Relaxed structures: RbLuO2

Films of RbLuO2 with (11-20) faces were cut to different thicknesses. Each has the bulk's composition, and bare surfaces. Indices refer to the conventional cell of the ordered crystal (P63/mmc). The in-plane lattice was held at the bulk's, and all atoms relaxed.

RbLuO2 (P63/mmc), relaxed in HSE06:
{"group": "P6_3/mmc", "cell": {"a": 3.414, "c": 12.967}, "sites": [["Lu", "2a", 0, 0, 0], ["O", "4f", "1/3", "2/3", 0.5869], ["Rb", "2c", "1/3", "2/3", 0.25]]}

The (11-20) surface of RbLuO2 (P63/mmc), 5.1 Å film, relaxed in HSE06:
24
Lattice="12.9563 0 0 0 5.9132 0 0 0 16.3828" pbc="T T F"
Rb 9.717 0.233 5.748
Rb 3.239 5.68 5.748
O 1.105 1.165 6.546
O 5.373 1.165 6.546
O 7.584 4.749 6.546
O 11.851 4.749 6.546
Lu 0 2.957 6.681
Lu 6.478 2.957 6.681
Lu 0 0 8.191
Lu 6.478 0 8.191
O 7.593 1.986 8.191
O 11.841 1.986 8.191
Rb 3.239 2.15 8.191
Rb 9.717 3.763 8.191
O 1.115 3.928 8.191
O 5.363 3.928 8.191
Lu 0 2.957 9.701
Lu 6.478 2.957 9.701
O 1.105 1.165 9.837
O 5.373 1.165 9.837
O 7.584 4.749 9.837
O 11.851 4.749 9.837
Rb 9.717 0.233 10.635
Rb 3.239 5.68 10.635

The (11-20) surface of RbLuO2 (P63/mmc), 5.1 Å film, relaxed in PBEsol:
24
Lattice="12.8394 0 0 0 5.8592 0 0 0 16.3828" pbc="T T F"
Rb 9.63 0.289 5.805
Rb 3.21 5.57 5.805
O 1.102 1.141 6.569
O 5.318 1.141 6.569
O 7.522 4.719 6.569
O 11.738 4.719 6.569
Lu 0 2.93 6.689
Lu 6.42 2.93 6.689
Lu 0 0 8.191
Lu 6.42 0 8.191
O 7.536 1.976 8.191
O 11.723 1.976 8.191
Rb 3.21 2.105 8.191
Rb 9.63 3.754 8.191
O 1.117 3.883 8.191
O 5.303 3.883 8.191
Lu 0 2.93 9.693
Lu 6.42 2.93 9.693
O 1.102 1.141 9.814
O 5.318 1.141 9.814
O 7.522 4.719 9.814
O 11.738 4.719 9.814
Rb 9.63 0.289 10.578
Rb 3.21 5.57 10.578

The (11-20) surface of RbLuO2 (P63/mmc), 5.1 Å film, relaxed in r2SCAN:
24
Lattice="12.9602 0 0 0 5.8865 0 0 0 16.3828" pbc="T T F"
Rb 9.72 0.34 5.848
Rb 3.24 5.547 5.848
O 1.104 1.151 6.564
O 5.376 1.151 6.564
O 7.584 4.735 6.564
O 11.856 4.735 6.564
Lu 0 2.943 6.685
Lu 6.48 2.943 6.685
Lu 0 0 8.191
Lu 6.48 0 8.191
O 7.606 1.979 8.191
O 11.834 1.979 8.191
Rb 3.24 2.114 8.191
Rb 9.72 3.772 8.191
O 1.126 3.908 8.191
O 5.354 3.908 8.191
Lu 0 2.943 9.697
Lu 6.48 2.943 9.697
O 1.104 1.151 9.819
O 5.376 1.151 9.819
O 7.584 4.735 9.819
O 11.856 4.735 9.819
Rb 9.72 0.34 10.535
Rb 3.24 5.547 10.535

The (11-20) surface of RbLuO2 (P63/mmc), 5.1 Å film, relaxed in r2SCAN+D3(BJ):
24
Lattice="12.897 0 0 0 5.8652 0 0 0 16.3828" pbc="T T F"
Rb 9.673 0.374 5.867
Rb 3.224 5.492 5.867
O 1.102 1.143 6.563
O 5.346 1.143 6.563
O 7.551 4.722 6.563
O 11.795 4.722 6.563
Lu 0 2.933 6.684
Lu 6.449 2.933 6.684
Lu 0 0 8.191
Lu 6.449 0 8.191
O 7.576 1.972 8.191
O 11.769 1.972 8.191
Rb 3.224 2.093 8.191
Rb 9.673 3.772 8.191
O 1.128 3.893 8.191
O 5.321 3.893 8.191
Lu 0 2.933 9.699
Lu 6.449 2.933 9.699
O 1.102 1.143 9.82
O 5.346 1.143 9.82
O 7.551 4.722 9.82
O 11.795 4.722 9.82
Rb 9.673 0.374 10.516
Rb 3.224 5.492 10.516

The (11-20) surface of RbLuO2 (P63/mmc), 6.8 Å film, relaxed in HSE06:
32
Lattice="12.9563 0 0 0 5.9132 0 0 0 18.0742" pbc="T T F"
Rb 9.717 0.185 5.599
Rb 3.239 5.728 5.599
O 1.13 1.175 6.52
O 5.348 1.175 6.52
O 7.609 4.739 6.52
O 11.826 4.739 6.52
Lu 0 2.957 6.821
Lu 6.478 2.957 6.821
Lu 0 0 7.965
Lu 6.478 0 7.965
O 7.601 1.935 8.212
O 11.833 1.935 8.212
Rb 3.239 2.114 8.23
Rb 9.717 3.799 8.23
O 1.123 3.979 8.212
O 5.355 3.979 8.212
Rb 9.717 0.843 9.844
Rb 3.239 5.071 9.844
O 1.123 1.022 9.862
O 5.355 1.022 9.862
O 7.601 4.891 9.862
O 11.833 4.891 9.862
Lu 0 2.957 10.11
Lu 6.478 2.957 10.11
Lu 0 0 11.253
Lu 6.478 0 11.253
O 7.609 1.782 11.555
O 11.826 1.782 11.555
O 1.13 4.131 11.555
O 5.348 4.131 11.555
Rb 3.239 2.771 12.475
Rb 9.717 3.142 12.475

The (11-20) surface of RbLuO2 (P63/mmc), 6.8 Å film, relaxed in PBEsol:
32
Lattice="12.8394 0 0 0 5.8592 0 0 0 18.0742" pbc="T T F"
Rb 9.63 0.28 5.706
Rb 3.21 5.58 5.706
O 1.135 1.153 6.56
O 5.284 1.153 6.56
O 7.555 4.706 6.56
O 11.704 4.706 6.56
Lu 0 2.93 6.828
Lu 6.42 2.93 6.828
Lu 0 0 7.982
Lu 6.42 0 7.982
O 7.543 1.925 8.215
O 11.716 1.925 8.215
Rb 3.21 2.078 8.239
Rb 9.63 3.781 8.239
O 1.123 3.934 8.215
O 5.296 3.934 8.215
Rb 9.63 0.851 9.835
Rb 3.21 5.008 9.835
O 1.123 1.004 9.86
O 5.296 1.004 9.86
O 7.543 4.855 9.86
O 11.716 4.855 9.86
Lu 0 2.93 10.092
Lu 6.42 2.93 10.092
Lu 0 0 11.247
Lu 6.42 0 11.247
O 7.555 1.776 11.515
O 11.704 1.776 11.515
O 1.135 4.083 11.515
O 5.284 4.083 11.515
Rb 3.21 2.65 12.368
Rb 9.63 3.209 12.368

The (11-20) surface of RbLuO2 (P63/mmc), 6.8 Å film, relaxed in r2SCAN:
32
Lattice="12.9602 0 0 0 5.8865 0 0 0 18.0742" pbc="T T F"
Rb 9.72 0.328 5.734
Rb 3.24 5.558 5.734
O 1.136 1.161 6.548
O 5.344 1.161 6.548
O 7.616 4.725 6.548
O 11.824 4.725 6.548
Lu 0 2.943 6.821
Lu 6.48 2.943 6.821
Lu 0 0 7.974
Lu 6.48 0 7.974
O 7.609 1.929 8.208
O 11.831 1.929 8.208
Rb 3.24 2.088 8.23
Rb 9.72 3.798 8.23
O 1.129 3.957 8.208
O 5.351 3.957 8.208
Rb 9.72 0.855 9.844
Rb 3.24 5.031 9.844
O 1.129 1.014 9.867
O 5.351 1.014 9.867
O 7.609 4.872 9.867
O 11.831 4.872 9.867
Lu 0 2.943 10.1
Lu 6.48 2.943 10.1
Lu 0 0 11.253
Lu 6.48 0 11.253
O 7.616 1.782 11.526
O 11.824 1.782 11.526
O 1.136 4.104 11.526
O 5.344 4.104 11.526
Rb 3.24 2.615 12.34
Rb 9.72 3.272 12.34

The (11-20) surface of RbLuO2 (P63/mmc), 6.8 Å film, relaxed in r2SCAN+D3(BJ):
32
Lattice="12.897 0 0 0 5.8652 0 0 0 18.0742" pbc="T T F"
Rb 9.673 0.378 5.774
Rb 3.224 5.487 5.774
O 1.136 1.152 6.551
O 5.312 1.152 6.551
O 7.585 4.713 6.551
O 11.761 4.713 6.551
Lu 0 2.933 6.814
Lu 6.449 2.933 6.814
Lu 0 0 7.98
Lu 6.449 0 7.98
O 7.578 1.924 8.204
O 11.767 1.924 8.204
Rb 3.224 2.071 8.23
Rb 9.673 3.794 8.23
O 1.13 3.941 8.204
O 5.319 3.941 8.204
Rb 9.673 0.861 9.845
Rb 3.224 5.004 9.845
O 1.13 1.009 9.87
O 5.319 1.009 9.87
O 7.578 4.857 9.87
O 11.767 4.857 9.87
Lu 0 2.933 10.094
Lu 6.449 2.933 10.094
Lu 0 0 11.26
Lu 6.449 0 11.26
O 7.585 1.781 11.523
O 11.761 1.781 11.523
O 1.136 4.084 11.523
O 5.312 4.084 11.523
Rb 3.224 2.555 12.3
Rb 9.673 3.31 12.3

The (11-20) surface of RbLuO2 (P63/mmc), 8.5 Å film, relaxed in HSE06:
40
Lattice="12.9563 0 0 0 5.9132 0 0 0 19.7656" pbc="T T F"
Rb 9.717 0.211 5.607
Rb 3.239 5.702 5.607
O 1.13 1.169 6.532
O 5.348 1.169 6.532
O 7.608 4.744 6.532
O 11.827 4.744 6.532
Lu 0 2.957 6.738
Lu 6.478 2.957 6.738
Lu 0 0 8.097
Lu 6.478 0 8.097
Rb 3.239 2.067 8.13
Rb 9.717 3.846 8.13
O 7.611 1.972 8.179
O 11.824 1.972 8.179
O 1.133 3.941 8.179
O 5.346 3.941 8.179
Rb 9.717 0.89 9.883
O 1.081 0.997 9.883
O 5.397 0.997 9.883
Lu 0 2.957 9.883
Lu 6.478 2.957 9.883
O 7.559 4.916 9.883
O 11.876 4.916 9.883
Rb 3.239 5.023 9.883
O 7.611 1.972 11.587
O 11.824 1.972 11.587
Rb 3.239 2.067 11.636
Rb 9.717 3.846 11.636
O 1.133 3.941 11.587
O 5.346 3.941 11.587
Lu 0 0 11.668
Lu 6.478 0 11.668
Lu 0 2.957 13.027
Lu 6.478 2.957 13.027
O 1.13 1.169 13.234
O 5.348 1.169 13.234
O 7.608 4.744 13.234
O 11.827 4.744 13.234
Rb 9.717 0.211 14.158
Rb 3.239 5.702 14.158

The (11-20) surface of RbLuO2 (P63/mmc), 8.5 Å film, relaxed in PBEsol:
40
Lattice="12.8394 0 0 0 5.8592 0 0 0 19.7656" pbc="T T F"
Rb 9.63 0.281 5.698
Rb 3.21 5.578 5.698
O 1.128 1.147 6.574
O 5.292 1.147 6.574
O 7.547 4.712 6.574
O 11.712 4.712 6.574
Lu 0 2.93 6.759
Lu 6.42 2.93 6.759
Lu 0 0 8.112
Lu 6.42 0 8.112
Rb 3.21 2.034 8.154
O 7.553 1.959 8.193
O 11.706 1.959 8.193
Rb 9.63 3.826 8.154
O 1.134 3.901 8.193
O 5.286 3.901 8.193
Rb 9.63 0.895 9.883
O 1.082 0.984 9.883
O 5.338 0.984 9.883
Lu 0 2.93 9.883
Lu 6.42 2.93 9.883
O 7.501 4.875 9.883
O 11.758 4.875 9.883
Rb 3.21 4.964 9.883
Rb 3.21 2.034 11.612
O 7.553 1.959 11.572
O 11.706 1.959 11.572
Rb 9.63 3.826 11.612
O 1.134 3.901 11.572
O 5.286 3.901 11.572
Lu 0 0 11.653
Lu 6.42 0 11.653
Lu 0 2.93 13.006
Lu 6.42 2.93 13.006
O 1.128 1.147 13.192
O 5.292 1.147 13.192
O 7.547 4.712 13.192
O 11.712 4.712 13.192
Rb 9.63 0.281 14.067
Rb 3.21 5.578 14.067

The (11-20) surface of RbLuO2 (P63/mmc), 8.5 Å film, relaxed in r2SCAN:
40
Lattice="12.9602 0 0 0 5.8865 0 0 0 19.7656" pbc="T T F"
Rb 9.72 0.331 5.724
Rb 3.24 5.556 5.724
O 1.129 1.156 6.561
O 5.351 1.156 6.561
O 7.61 4.731 6.561
O 11.831 4.731 6.561
Lu 0 2.943 6.748
Lu 6.48 2.943 6.748
Lu 0 0 8.104
Lu 6.48 0 8.104
Rb 3.24 2.043 8.145
Rb 9.72 3.844 8.145
O 7.62 1.965 8.185
O 11.821 1.965 8.185
O 1.14 3.921 8.185
O 5.341 3.921 8.185
Rb 9.72 0.898 9.883
O 1.082 0.993 9.883
O 5.398 0.993 9.883
Lu 0 2.943 9.883
Lu 6.48 2.943 9.883
O 7.562 4.894 9.883
O 11.878 4.894 9.883
Rb 3.24 4.989 9.883
Rb 3.24 2.043 11.621
O 7.62 1.965 11.581
O 11.821 1.965 11.581
Rb 9.72 3.844 11.621
O 1.14 3.921 11.581
O 5.341 3.921 11.581
Lu 0 0 11.661
Lu 6.48 0 11.661
Lu 0 2.943 13.018
Lu 6.48 2.943 13.018
O 1.129 1.156 13.205
O 5.351 1.156 13.205
O 7.61 4.731 13.205
O 11.831 4.731 13.205
Rb 9.72 0.331 14.041
Rb 3.24 5.556 14.041

The (11-20) surface of RbLuO2 (P63/mmc), 8.5 Å film, relaxed in r2SCAN+D3(BJ):
40
Lattice="12.897 0 0 0 5.8652 0 0 0 19.7656" pbc="T T F"
Rb 9.673 0.377 5.769
Rb 3.224 5.488 5.769
O 1.129 1.147 6.564
O 5.32 1.147 6.564
O 7.577 4.718 6.564
O 11.768 4.718 6.564
Lu 0 2.933 6.746
Lu 6.449 2.933 6.746
Lu 0 0 8.107
Lu 6.449 0 8.107
Rb 3.224 2.027 8.152
O 7.589 1.959 8.184
O 11.756 1.959 8.184
Rb 9.673 3.838 8.152
O 1.141 3.906 8.184
O 5.308 3.906 8.184
Rb 9.673 0.9 9.883
O 1.081 0.989 9.883
O 5.367 0.989 9.883
Lu 0 2.933 9.883
Lu 6.449 2.933 9.883
O 7.53 4.877 9.883
O 11.816 4.877 9.883
Rb 3.224 4.965 9.883
Rb 3.224 2.027 11.613
O 7.589 1.959 11.581
O 11.756 1.959 11.581
Rb 9.673 3.838 11.613
O 1.141 3.906 11.581
O 5.308 3.906 11.581
Lu 0 0 11.659
Lu 6.449 0 11.659
Lu 0 2.933 13.02
Lu 6.449 2.933 13.02
O 1.129 1.147 13.201
O 5.32 1.147 13.201
O 7.577 4.718 13.201
O 11.768 4.718 13.201
Rb 9.673 0.377 13.997
Rb 3.224 5.488 13.997
